Relaxed structures: WSi2

The amount of Ga in WSi2 was varied, by putting it in place of one Si atom in cells of 27, 15 and 6 atoms. In each cell the atoms and the lattice relaxed.

Ga substituting for Si in WSi2 (I4/mmm), 5.56% Ga, relaxed in PBEsol (VASP):
{"group": "I4mm", "cell": {"a": 9.616, "c": 7.86}, "sites": [["Ga", "2a", 0, 0, 0.3358], ["Si", "2a", 0, 0, 0.004], ["Si", "8c", 0.1665, 0.1665, 0.833], ["Si", "8c", 0.1668, 0.1668, 0.5015], ["Si", "8d", 0, 0.3317, 0.3316], ["Si", "8d", 0, 0.3339, 0.0002], ["W", "2a", 0, 0, 0.6727], ["W", "8c", 0.1691, 0.1691, 0.1641], ["W", "8d", 0, 0.3339, 0.6665]]}

Ga substituting for Si in WSi2 (I4/mmm), 10% Ga, relaxed in PBEsol (VASP):
{"group": "I4", "cell": {"a": 7.17, "c": 7.895}, "sites": [["Ga", "2a", 0, 0, 0.9309], ["Si", "2a", 0, 0, 0.2633], ["Si", "8c", 0.1002, 0.3005, 0.7659], ["Si", "8c", 0.1023, 0.3006, 0.4343], ["W", "2a", 0, 0, 0.5942], ["W", "8c", 0.1018, 0.3043, 0.1028]]}

Ga substituting for Si in WSi2 (I4/mmm), 25% Ga, relaxed in PBEsol (VASP):
6
Lattice="-1.6059 -1.6059 -4.0072 1.6059 1.6059 -4.0072 3.2095 -3.2095 0" pbc="T T T"
Si 1.605 -1.605 -6.686
Ga 0 0 -5.376
W 1.605 -1.605 -3.961
Si 0 0 -2.698
Si 1.605 -1.605 -1.315
W 0 0 0
